Relaxed structures: Ti2AlN

Films of Ti2AlN with (11-20) faces were cut to different thicknesses. Each has the bulk's composition, and bare surfaces. Indices refer to the conventional cell of the ordered crystal (P63/mmc). The in-plane lattice was held at the bulk's, and all atoms relaxed.

The (11-20) surface of Ti2AlN (P63/mmc), 4.5 Å film, relaxed in PBE:
24
Lattice="5.1867 0 0 0 13.638 0 0 0 15.9945" pbc="T T F"
N 2.593 0 6.542
N 2.593 6.819 6.542
Ti 1.007 1.108 6.602
Al 4.497 3.409 6.59
Ti 1.007 5.711 6.602
Ti 4.179 7.927 6.602
Al 0.689 10.228 6.59
Ti 4.179 12.53 6.602
N 0 0 7.997
Ti 3.491 1.153 7.997
Al 1.873 3.409 7.997
Ti 3.491 5.666 7.997
N 0 6.819 7.997
Ti 1.696 7.972 7.997
Al 3.314 10.228 7.997
Ti 1.696 12.485 7.997
Ti 1.007 1.108 9.393
Al 4.497 3.409 9.405
Ti 1.007 5.711 9.393
Ti 4.179 7.927 9.393
Al 0.689 10.228 9.405
Ti 4.179 12.53 9.393
N 2.593 0 9.453
N 2.593 6.819 9.453

The (11-20) surface of Ti2AlN (P63/mmc), 4.5 Å film, relaxed in r2SCAN:
24
Lattice="5.1571 0 0 0 13.6124 0 0 0 15.9945" pbc="T T F"
N 2.579 0 6.557
Ti 1.01 1.12 6.611
Al 4.473 3.403 6.604
Ti 1.01 5.686 6.611
N 2.579 6.806 6.557
Ti 4.147 7.927 6.611
Al 0.684 10.209 6.604
Ti 4.147 12.492 6.611
N 0 0 7.997
Ti 3.477 1.152 7.997
Al 1.879 3.403 7.997
Ti 3.477 5.654 7.997
N 0 6.806 7.997
Ti 1.68 7.958 7.997
Al 3.278 10.209 7.997
Ti 1.68 12.46 7.997
N 2.579 0 9.437
Ti 1.01 1.12 9.384
Al 4.473 3.403 9.39
Ti 1.01 5.686 9.384
N 2.579 6.806 9.437
Ti 4.147 7.927 9.384
Al 0.684 10.209 9.39
Ti 4.147 12.492 9.384

The (11-20) surface of Ti2AlN (P63/mmc), 6.0 Å film, relaxed in PBE:
32
Lattice="5.1867 0 0 0 13.638 0 0 0 17.4918" pbc="T T F"
Ti 0.993 1.08 6.537
Ti 0.993 5.739 6.537
Ti 4.194 7.899 6.537
Ti 4.194 12.558 6.537
N 2.593 0 6.572
N 2.593 6.819 6.572
Al 4.515 3.409 6.748
Al 0.672 10.228 6.748
N 0 0 7.941
Al 1.845 3.409 7.891
N 0 6.819 7.941
Al 3.341 10.228 7.891
Ti 3.481 1.146 8.021
Ti 3.481 5.673 8.021
Ti 1.705 7.965 8.021
Ti 1.705 12.492 8.021
Ti 0.888 1.146 9.471
Ti 0.888 5.673 9.471
Ti 4.299 7.965 9.471
Ti 4.299 12.492 9.471
N 2.593 0 9.551
Al 4.439 3.409 9.6
N 2.593 6.819 9.551
Al 0.748 10.228 9.6
Al 1.922 3.409 10.744
Al 3.265 10.228 10.744
N 0 0 10.92
N 0 6.819 10.92
Ti 3.586 1.08 10.955
Ti 3.586 5.739 10.955
Ti 1.601 7.899 10.955
Ti 1.601 12.558 10.955

The (11-20) surface of Ti2AlN (P63/mmc), 6.0 Å film, relaxed in r2SCAN:
32
Lattice="5.1571 0 0 0 13.6124 0 0 0 17.4918" pbc="T T F"
Ti 0.976 1.068 6.529
Ti 0.976 5.738 6.529
Ti 4.181 7.874 6.529
Ti 4.181 12.544 6.529
N 2.579 0 6.593
N 2.579 6.806 6.593
Al 4.493 3.403 6.778
Al 0.664 10.209 6.778
N 0 0 7.947
Al 1.831 3.403 7.894
N 0 6.806 7.947
Al 3.326 10.209 7.894
Ti 3.458 1.148 8.021
Ti 3.458 5.658 8.021
Ti 1.699 7.954 8.021
Ti 1.699 12.465 8.021
N 2.579 0 9.544
Ti 0.879 1.148 9.471
Ti 0.879 5.658 9.471
N 2.579 6.806 9.544
Ti 4.278 7.954 9.471
Ti 4.278 12.465 9.471
Al 4.409 3.403 9.598
Al 0.748 10.209 9.598
Al 1.915 3.403 10.714
Al 3.243 10.209 10.714
N 0 0 10.899
N 0 6.806 10.899
Ti 3.555 1.068 10.963
Ti 3.555 5.738 10.963
Ti 1.602 7.874 10.963
Ti 1.602 12.544 10.963

The (11-20) surface of Ti2AlN (P63/mmc), 7.5 Å film, relaxed in PBE:
40
Lattice="5.1867 0 0 0 13.638 0 0 0 18.989" pbc="T T F"
N 2.593 0 6.54
Ti 0.985 1.091 6.546
Ti 0.985 5.728 6.546
N 2.593 6.819 6.54
Ti 4.202 7.91 6.546
Ti 4.202 12.547 6.546
Al 4.466 3.409 6.685
Al 0.721 10.228 6.685
Al 1.817 3.409 7.946
Al 3.37 10.228 7.946
N 0 0 7.961
Ti 3.479 1.146 7.973
Ti 3.479 5.673 7.973
N 0 6.819 7.961
Ti 1.707 7.965 7.973
Ti 1.707 12.492 7.973
N 2.593 0 9.495
Ti 0.87 1.145 9.495
Al 4.305 3.409 9.495
Ti 0.87 5.674 9.495
N 2.593 6.819 9.495
Ti 4.317 7.964 9.495
Al 0.881 10.228 9.495
Ti 4.317 12.493 9.495
N 0 0 11.028
Ti 3.479 1.146 11.016
Al 1.817 3.409 11.043
Ti 3.479 5.673 11.016
N 0 6.819 11.028
Ti 1.707 7.965 11.016
Al 3.37 10.228 11.043
Ti 1.707 12.492 11.016
Al 4.466 3.409 12.304
Al 0.721 10.228 12.304
N 2.593 0 12.449
Ti 0.985 1.091 12.443
Ti 0.985 5.728 12.443
N 2.593 6.819 12.449
Ti 4.202 7.91 12.443
Ti 4.202 12.547 12.443

The (11-20) surface of Ti2AlN (P63/mmc), 7.5 Å film, relaxed in r2SCAN:
40
Lattice="5.1571 0 0 0 13.6124 0 0 0 18.989" pbc="T T F"
Ti 0.971 1.078 6.544
Ti 0.971 5.728 6.544
Ti 4.186 7.884 6.544
Ti 4.186 12.534 6.544
N 2.579 0 6.567
N 2.579 6.806 6.567
Al 4.456 3.403 6.727
Al 0.701 10.209 6.727
N 0 0 7.974
Ti 3.459 1.146 7.981
Al 1.807 3.403 7.962
Ti 3.459 5.66 7.981
N 0 6.806 7.974
Ti 1.698 7.952 7.981
Al 3.35 10.209 7.962
Ti 1.698 12.466 7.981
N 2.579 0 9.495
Ti 0.863 1.158 9.495
Al 4.266 3.403 9.495
Ti 0.863 5.648 9.495
N 2.579 6.806 9.495
Ti 4.294 7.964 9.495
Al 0.891 10.209 9.495
Ti 4.294 12.454 9.495
N 0 0 11.015
Ti 3.459 1.146 11.008
Al 1.807 3.403 11.027
Ti 3.459 5.66 11.008
N 0 6.806 11.015
Ti 1.698 7.952 11.008
Al 3.35 10.209 11.027
Ti 1.698 12.466 11.008
Al 4.456 3.403 12.262
Al 0.701 10.209 12.262
N 2.579 0 12.422
Ti 0.971 1.078 12.445
Ti 0.971 5.728 12.445
N 2.579 6.806 12.422
Ti 4.186 7.884 12.445
Ti 4.186 12.534 12.445
